Relaxed structures from a DFT study of Si on Sb's site in GaSb (F-43m)

They can include metastable forms and reference structures, such as a clean host or a free molecule. Learned potentials proposed many of the starting structures, and made any amorphous part.

A periodic cell (Ga27Sb26Si, charge -1), relaxed in r2SCAN+rVV10:
54
Lattice="9.157 0 -9.157 0 9.157 -9.157 9.157 9.157 0" pbc="T T T"
Ga 15.268 15.271 -18.3
Ga 9.293 9.282 -18.178
Ga 12.097 12.084 -18.201
Si 10.686 10.707 -16.785
Sb 13.709 13.713 -16.821
Sb 16.818 16.822 -16.803
Ga 12.079 9.28 -15.395
Ga 9.267 12.083 -15.377
Ga 9.149 6.121 -15.253
Ga 6.116 9.15 -15.255
Ga 15.238 12.216 -15.259
Ga 12.209 15.239 -15.264
Sb 10.699 7.664 -13.764
Sb 7.653 10.7 -13.759
Sb 13.707 10.654 -13.769
Sb 10.65 13.712 -13.766
Sb 16.79 13.726 -13.737
Sb 13.731 16.78 -13.741
Ga 9.155 3.058 -12.185
Ga 6.107 6.101 -12.209
Ga 12.197 6.115 -12.212
Ga 3.061 9.15 -12.196
Ga 9.152 9.153 -12.222
Ga 15.266 9.181 -12.208
Ga 6.105 12.205 -12.209
Ga 12.215 12.217 -12.239
Ga 9.174 15.272 -12.206
Sb 10.716 4.555 -10.656
Sb 7.639 7.625 -10.678
Sb 13.742 7.635 -10.685
Sb 4.557 10.701 -10.66
Sb 10.685 10.69 -10.697
Sb 7.633 13.743 -10.684
Sb 13.736 13.726 -10.684
Sb 10.668 16.821 -10.654
Sb 16.823 10.656 -10.649
Ga 6.129 3.058 -9.161
Ga 3.063 6.121 -9.168
Ga 9.16 6.083 -9.156
Ga 6.096 9.153 -9.165
Ga 12.211 9.165 -9.159
Ga 9.162 12.213 -9.156
Sb 7.659 4.555 -7.601
Sb 10.686 7.628 -7.632
Sb 4.552 7.665 -7.619
Sb 7.622 10.689 -7.632
Sb 13.747 10.687 -7.63
Sb 10.686 13.752 -7.631
Ga 3.051 3.055 -6.106
Ga 6.103 6.115 -6.12
Ga 9.159 9.163 -6.106
Sb 4.58 4.588 -4.579
Sb 7.63 7.635 -4.575
Sb 10.685 10.686 -4.567

A periodic cell (Ga64Sb63Si, charge -1), relaxed in r2SCAN+rVV10:
128
Lattice="-12.2093 0 12.2093 0 12.2093 12.2093 -12.2093 12.2093 0" pbc="T T T"
Ga -6.104 6.103 0.002
Ga -12.216 9.174 3.06
Ga -15.243 12.201 3.058
Sb -10.664 10.714 4.546
Sb -13.704 13.753 4.545
Sb -4.578 4.573 4.576
Sb -7.634 7.63 4.576
Ga -12.209 6.103 6.106
Ga -6.107 6.101 6.103
Ga -9.168 9.17 6.09
Ga -18.314 12.208 6.106
Ga -12.216 12.203 6.087
Ga -15.247 15.25 6.09
Sb -7.633 4.573 7.632
Sb -10.679 7.628 7.631
Sb -4.579 7.629 7.63
Sb -13.736 10.681 7.63
Sb -7.635 10.682 7.63
Sb -16.788 13.737 7.631
Sb -10.682 13.733 7.615
Sb -13.735 16.783 7.63
Ga -12.215 3.054 9.177
Ga -15.262 6.103 9.157
Ga -9.167 6.087 9.173
Ga -12.212 9.152 9.156
Ga -6.106 9.157 9.159
Ga -21.362 12.202 9.178
Ga -15.264 12.206 9.155
Ga -9.164 12.211 9.152
Ga -18.33 15.249 9.172
Ga -12.206 15.254 9.151
Ga -6.105 15.26 9.156
Ga -15.261 18.312 9.159
Ga -9.158 18.313 9.155
Sb -10.663 4.541 10.716
Sb -13.734 7.627 10.685
Sb -7.634 7.628 10.684
Sb -16.789 10.681 10.683
Sb -10.684 10.68 10.684
Sb -4.577 10.683 10.686
Sb -13.736 13.735 10.683
Sb -7.632 13.732 10.684
Sb -19.873 13.753 10.717
Sb -16.789 16.782 10.684
Sb -10.686 16.784 10.683
Sb -13.734 19.84 10.685
Ga -15.243 3.054 12.203
Ga -12.215 6.08 12.205
Ga -9.164 9.149 12.214
Ga -21.36 9.174 12.204
Ga -15.264 9.152 12.208
Ga -18.332 12.202 12.204
Ga -12.211 12.208 12.209
Ga -6.102 12.211 12.215
Ga -15.268 15.254 12.214
Ga -9.158 15.26 12.209
Ga -18.329 18.297 12.216
Ga -12.205 18.317 12.214
Ga -15.247 21.38 12.22
Ga -24.287 12.336 12.342
Ga -21.496 15.129 12.339
Sb -16.787 7.628 13.74
Sb -10.684 7.612 13.735
Sb -13.735 10.68 13.735
Sb -7.632 10.68 13.735
Si -22.891 13.734 13.737
Sb -16.804 13.733 13.736
Sb -10.683 13.732 13.735
Sb -4.563 13.732 13.735
Sb -19.872 16.752 13.713
Sb -13.735 16.785 13.733
Sb -7.632 16.784 13.738
Sb -16.79 19.837 13.731
Sb -10.683 19.854 13.735
Sb -13.702 22.923 13.716
Sb -13.704 4.54 13.755
Sb -19.873 10.714 13.756
Ga -21.496 12.335 15.133
Ga -24.291 15.128 15.133
Ga -15.247 6.087 15.252
Ga -12.205 9.149 15.256
Ga -18.33 9.17 15.252
Ga -15.267 12.211 15.256
Ga -9.157 12.207 15.262
Ga -18.335 15.264 15.267
Ga -12.21 15.26 15.262
Ga -6.1 15.254 15.257
Ga -21.364 18.289 15.265
Ga -15.264 18.313 15.262
Ga -9.163 18.317 15.257
Ga -18.314 21.361 15.264
Sb -13.735 7.628 16.784
Sb -16.789 10.682 16.784
Sb -10.683 10.679 16.787
Sb -19.873 13.711 16.755
Sb -13.735 13.732 16.787
Sb -7.632 13.735 16.787
Sb -22.915 16.751 16.755
Sb -16.789 16.785 16.786
Sb -10.681 16.784 16.787
Sb -19.844 19.835 16.784
Sb -13.736 19.837 16.789
Sb -16.789 22.891 16.789
Ga -15.26 9.157 18.313
Ga -18.329 12.214 18.3
Ga -12.205 12.211 18.317
Ga -21.362 15.264 18.292
Ga -15.264 15.26 18.315
Ga -9.163 15.254 18.319
Ga -24.413 18.297 18.299
Ga -18.316 18.312 18.313
Ga -21.365 21.361 18.315
Ga -15.264 21.363 18.315
Sb -13.732 10.683 19.842
Sb -16.788 13.729 19.84
Sb -19.842 16.785 19.839
Sb -13.734 16.785 19.841
Sb -22.898 19.837 19.838
Sb -16.789 19.835 19.839
Sb -19.841 22.892 19.84
Sb -10.684 13.732 19.855
Ga -15.246 12.216 21.383
Ga -24.41 21.379 21.382
Ga -18.314 21.363 21.365
Sb -13.701 13.711 22.927
Sb -16.788 16.785 22.893
Sb -19.84 19.837 22.893
Sb -22.913 22.922 22.927

A periodic cell (Ga27Sb26Si, charge -1), relaxed in HSE06:
54
Lattice="9.157 0 -9.157 0 9.157 -9.157 9.157 9.157 0" pbc="T T T"
Ga 15.268 15.271 -18.3
Ga 9.293 9.282 -18.178
Ga 12.097 12.084 -18.201
Si 10.686 10.707 -16.785
Sb 13.709 13.713 -16.821
Sb 16.818 16.822 -16.803
Ga 12.079 9.28 -15.395
Ga 9.267 12.083 -15.377
Ga 9.149 6.121 -15.253
Ga 6.116 9.15 -15.255
Ga 15.238 12.216 -15.259
Ga 12.209 15.239 -15.264
Sb 10.699 7.664 -13.764
Sb 7.653 10.7 -13.759
Sb 13.707 10.654 -13.769
Sb 10.65 13.712 -13.766
Sb 16.79 13.726 -13.737
Sb 13.731 16.78 -13.741
Ga 9.155 3.058 -12.185
Ga 6.107 6.101 -12.209
Ga 12.197 6.115 -12.212
Ga 3.061 9.15 -12.196
Ga 9.152 9.153 -12.222
Ga 15.266 9.181 -12.208
Ga 6.105 12.205 -12.209
Ga 12.215 12.217 -12.239
Ga 9.174 15.272 -12.206
Sb 10.716 4.555 -10.656
Sb 7.639 7.625 -10.678
Sb 13.742 7.635 -10.685
Sb 4.557 10.701 -10.66
Sb 10.685 10.69 -10.697
Sb 7.633 13.743 -10.684
Sb 13.736 13.726 -10.684
Sb 10.668 16.821 -10.654
Sb 16.823 10.656 -10.649
Ga 6.129 3.058 -9.161
Ga 3.063 6.121 -9.168
Ga 9.16 6.083 -9.156
Ga 6.096 9.153 -9.165
Ga 12.211 9.165 -9.159
Ga 9.162 12.213 -9.156
Sb 7.659 4.555 -7.601
Sb 10.686 7.628 -7.632
Sb 4.552 7.665 -7.619
Sb 7.622 10.689 -7.632
Sb 13.747 10.687 -7.63
Sb 10.686 13.752 -7.631
Ga 3.051 3.055 -6.106
Ga 6.103 6.115 -6.12
Ga 9.159 9.163 -6.106
Sb 4.58 4.588 -4.579
Sb 7.63 7.635 -4.575
Sb 10.685 10.686 -4.567

A periodic cell (Ga27Sb26Si, net moment 1 μB), relaxed in HSE06:
54
Lattice="9.157 0 -9.157 0 9.157 -9.157 9.157 9.157 0" pbc="T T T"
Ga 9.284 9.279 -18.19
Ga 12.091 12.089 -18.206
Si 10.679 10.691 -16.794
Sb 13.705 13.702 -16.826
Sb 16.813 16.808 -16.805
Ga 12.075 9.283 -15.401
Ga 9.264 12.089 -15.384
Ga 9.147 6.123 -15.255
Ga 6.114 9.156 -15.259
Ga 15.236 12.222 -15.264
Ga 12.208 15.243 -15.268
Sb 10.696 7.656 -13.766
Sb 13.7 10.648 -13.777
Sb 7.65 10.692 -13.762
Sb 10.649 13.701 -13.772
Sb 16.786 13.718 -13.739
Sb 13.73 16.771 -13.744
Ga 9.154 3.065 -12.189
Ga 6.106 6.107 -12.212
Ga 12.196 6.124 -12.213
Ga 3.059 9.156 -12.202
Ga 9.151 9.161 -12.224
Ga 15.261 9.191 -12.217
Ga 12.213 12.223 -12.242
Sb 10.713 4.549 -10.659
Sb 7.637 7.618 -10.682
Sb 13.742 7.631 -10.69
Sb 16.82 10.649 -10.656
Sb 4.555 10.692 -10.664
Sb 10.686 10.682 -10.699
Sb 7.632 13.735 -10.687
Sb 13.734 13.719 -10.689
Sb 10.667 16.808 -10.663
Ga 6.127 3.064 -9.166
Ga 3.061 6.125 -9.171
Ga 9.159 6.091 -9.159
Ga 6.095 9.16 -9.168
Ga 12.211 9.172 -9.161
Ga 9.161 12.218 -9.159
Ga 15.263 6.117 -9.149
Sb 7.657 4.548 -7.606
Sb 10.687 7.621 -7.635
Sb 4.551 7.656 -7.623
Sb 7.622 10.681 -7.635
Sb 13.746 10.682 -7.632
Sb 10.684 13.743 -7.633
Ga 3.053 3.064 -6.106
Ga 6.103 6.123 -6.122
Ga 9.161 9.17 -6.11
Sb 4.58 4.585 -4.579
Sb 7.629 7.631 -4.581
Sb 10.685 10.681 -4.57
Ga 6.103 3.056 -3.055
Ga 9.169 6.118 -3.059

A periodic cell (Ga27Sb26Si, charge -1), relaxed in DD-RSH-CAM:
54
Lattice="9.157 0 -9.157 0 9.157 -9.157 9.157 9.157 0" pbc="T T T"
Ga 15.268 15.271 -18.3
Ga 9.293 9.282 -18.178
Ga 12.097 12.084 -18.201
Si 10.686 10.707 -16.785
Sb 13.709 13.713 -16.821
Sb 16.818 16.822 -16.803
Ga 12.079 9.28 -15.395
Ga 9.267 12.083 -15.377
Ga 9.149 6.121 -15.253
Ga 6.116 9.15 -15.255
Ga 15.238 12.216 -15.259
Ga 12.209 15.239 -15.264
Sb 10.699 7.664 -13.764
Sb 7.653 10.7 -13.759
Sb 13.707 10.654 -13.769
Sb 10.65 13.712 -13.766
Sb 16.79 13.726 -13.737
Sb 13.731 16.78 -13.741
Ga 9.155 3.058 -12.185
Ga 6.107 6.101 -12.209
Ga 12.197 6.115 -12.212
Ga 3.061 9.15 -12.196
Ga 9.152 9.153 -12.222
Ga 15.266 9.181 -12.208
Ga 6.105 12.205 -12.209
Ga 12.215 12.217 -12.239
Ga 9.174 15.272 -12.206
Sb 10.716 4.555 -10.656
Sb 7.639 7.625 -10.678
Sb 13.742 7.635 -10.685
Sb 4.557 10.701 -10.66
Sb 10.685 10.69 -10.697
Sb 7.633 13.743 -10.684
Sb 13.736 13.726 -10.684
Sb 10.668 16.821 -10.654
Sb 16.823 10.656 -10.649
Ga 6.129 3.058 -9.161
Ga 3.063 6.121 -9.168
Ga 9.16 6.083 -9.156
Ga 6.096 9.153 -9.165
Ga 12.211 9.165 -9.159
Ga 9.162 12.213 -9.156
Sb 7.659 4.555 -7.601
Sb 10.686 7.628 -7.632
Sb 4.552 7.665 -7.619
Sb 7.622 10.689 -7.632
Sb 13.747 10.687 -7.63
Sb 10.686 13.752 -7.631
Ga 3.051 3.055 -6.106
Ga 6.103 6.115 -6.12
Ga 9.159 9.163 -6.106
Sb 4.58 4.588 -4.579
Sb 7.63 7.635 -4.575
Sb 10.685 10.686 -4.567

A periodic cell (Ga27Sb26Si, net moment 1 μB), relaxed in DD-RSH-CAM:
54
Lattice="9.157 0 -9.157 0 9.157 -9.157 9.157 9.157 0" pbc="T T T"
Ga 9.284 9.279 -18.19
Ga 12.091 12.089 -18.206
Si 10.679 10.691 -16.794
Sb 13.705 13.702 -16.826
Sb 16.813 16.808 -16.805
Ga 12.075 9.283 -15.401
Ga 9.264 12.089 -15.384
Ga 9.147 6.123 -15.255
Ga 6.114 9.156 -15.259
Ga 15.236 12.222 -15.264
Ga 12.208 15.243 -15.268
Sb 10.696 7.656 -13.766
Sb 13.7 10.648 -13.777
Sb 7.65 10.692 -13.762
Sb 10.649 13.701 -13.772
Sb 16.786 13.718 -13.739
Sb 13.73 16.771 -13.744
Ga 9.154 3.065 -12.189
Ga 6.106 6.107 -12.212
Ga 12.196 6.124 -12.213
Ga 3.059 9.156 -12.202
Ga 9.151 9.161 -12.224
Ga 15.261 9.191 -12.217
Ga 12.213 12.223 -12.242
Sb 10.713 4.549 -10.659
Sb 7.637 7.618 -10.682
Sb 13.742 7.631 -10.69
Sb 16.82 10.649 -10.656
Sb 4.555 10.692 -10.664
Sb 10.686 10.682 -10.699
Sb 7.632 13.735 -10.687
Sb 13.734 13.719 -10.689
Sb 10.667 16.808 -10.663
Ga 6.127 3.064 -9.166
Ga 3.061 6.125 -9.171
Ga 9.159 6.091 -9.159
Ga 6.095 9.16 -9.168
Ga 12.211 9.172 -9.161
Ga 9.161 12.218 -9.159
Ga 15.263 6.117 -9.149
Sb 7.657 4.548 -7.606
Sb 10.687 7.621 -7.635
Sb 4.551 7.656 -7.623
Sb 7.622 10.681 -7.635
Sb 13.746 10.682 -7.632
Sb 10.684 13.743 -7.633
Ga 3.053 3.064 -6.106
Ga 6.103 6.123 -6.122
Ga 9.161 9.17 -6.11
Sb 4.58 4.585 -4.579
Sb 7.629 7.631 -4.581
Sb 10.685 10.681 -4.57
Ga 6.103 3.056 -3.055
Ga 9.169 6.118 -3.059
